Relaxed structures: SnSi4C5

In SnSi4C5, one Sn atom in 4 was replaced by Sc, In or Bi. All runs used one cell of 40 atoms, in which the atoms and the lattice relaxed.

Sc substituting for Sn in SnSi4C5 (P3m1), 1 in 4, relaxed in PBEsol (GPAW):
{"group": "P3m1", "cell": {"a": 6.302, "c": 13.218}, "sites": [["C", "1a", 0, 0, 0.1383], ["C", "1a", 0, 0, 0.7579], ["C", "1b", "1/3", "2/3", 0.577], ["C", "1b", "1/3", "2/3", 0.9492], ["C", "1c", "2/3", "1/3", 0.3273], ["C", "3d", 0.172, 0.344, 0.326], ["C", "3d", 0.333, 0.1665, 0.9496], ["C", "3d", 0.334, 0.167, 0.5679], ["C", "3d", 0.5001, 0.0001, 0.1396], ["C", "3d", 0.5013, 0.0026, 0.7594], ["Sc", "1b", "1/3", "2/3", 0.4105], ["Si", "1a", 0, 0, 0.6136], ["Si", "1a", 0, 0, 0.9958], ["Si", "1b", "1/3", "2/3", 0.8042], ["Si", "1c", "2/3", "1/3", 0.1858], ["Si", "3d", 0, 0.5, 0.9957], ["Si", "3d", 0.0037, 0.5019, 0.6152], ["Si", "3d", 0.1662, 0.3325, 0.1864], ["Si", "3d", 0.3341, 0.1671, 0.8058], ["Sn", "3d", 0.3311, 0.1656, 0.401]]}

In substituting for Sn in SnSi4C5 (P3m1), 1 in 4, relaxed in PBEsol (GPAW):
{"group": "P3m1", "cell": {"a": 6.332, "c": 13.149}, "sites": [["C", "1a", 0, 0, 0.1397], ["C", "1a", 0, 0, 0.7579], ["C", "1b", "1/3", "2/3", 0.5724], ["C", "1b", "1/3", "2/3", 0.9498], ["C", "1c", "2/3", "1/3", 0.3289], ["C", "3d", 0.1662, 0.3324, 0.3276], ["C", "3d", 0.3332, 0.1666, 0.9498], ["C", "3d", 0.3335, 0.1668, 0.5675], ["C", "3d", 0.5001, 0.0003, 0.1407], ["C", "3d", 0.5006, 0.0012, 0.7585], ["In", "1b", "1/3", "2/3", 0.407], ["Si", "1a", 0, 0, 0.6131], ["Si", "1a", 0, 0, 0.9962], ["Si", "1b", "1/3", "2/3", 0.8049], ["Si", "1c", "2/3", "1/3", 0.1872], ["Si", "3d", 0.0015, 0.5007, 0.6139], ["Si", "3d", 0.1665, 0.3329, 0.1873], ["Si", "3d", 0.3338, 0.1669, 0.8054], ["Si", "3d", 0.5, 0.0001, 0.9963], ["Sn", "3d", 0.3328, 0.1664, 0.4008]]}

Bi substituting for Sn in SnSi4C5 (P3m1), 1 in 4, relaxed in PBEsol (GPAW):
{"group": "P3m1", "cell": {"a": 6.357, "c": 13.211}, "sites": [["Bi", "1b", "1/3", "2/3", 0.3987], ["C", "1a", 0, 0, 0.1378], ["C", "1a", 0, 0, 0.7585], ["C", "1b", "1/3", "2/3", 0.583], ["C", "1b", "1/3", "2/3", 0.9498], ["C", "1c", "2/3", "1/3", 0.3293], ["C", "3d", 0.1612, 0.3224, 0.3244], ["C", "3d", 0.3331, 0.1665, 0.568], ["C", "3d", 0.3332, 0.1666, 0.9501], ["C", "3d", 0.5003, 0.0006, 0.1403], ["C", "3d", 0.5014, 0.0027, 0.76], ["Si", "1a", 0, 0, 0.614], ["Si", "1a", 0, 0, 0.9952], ["Si", "1b", "1/3", "2/3", 0.8048], ["Si", "1c", "2/3", "1/3", 0.1877], ["Si", "3d", 0.1658, 0.3316, 0.1845], ["Si", "3d", 0.3341, 0.167, 0.8065], ["Si", "3d", 0.5001, 0.0001, 0.9963], ["Si", "3d", 0.5008, 0.0016, 0.6162], ["Sn", "3d", 0.3337, 0.1669, 0.4007]]}
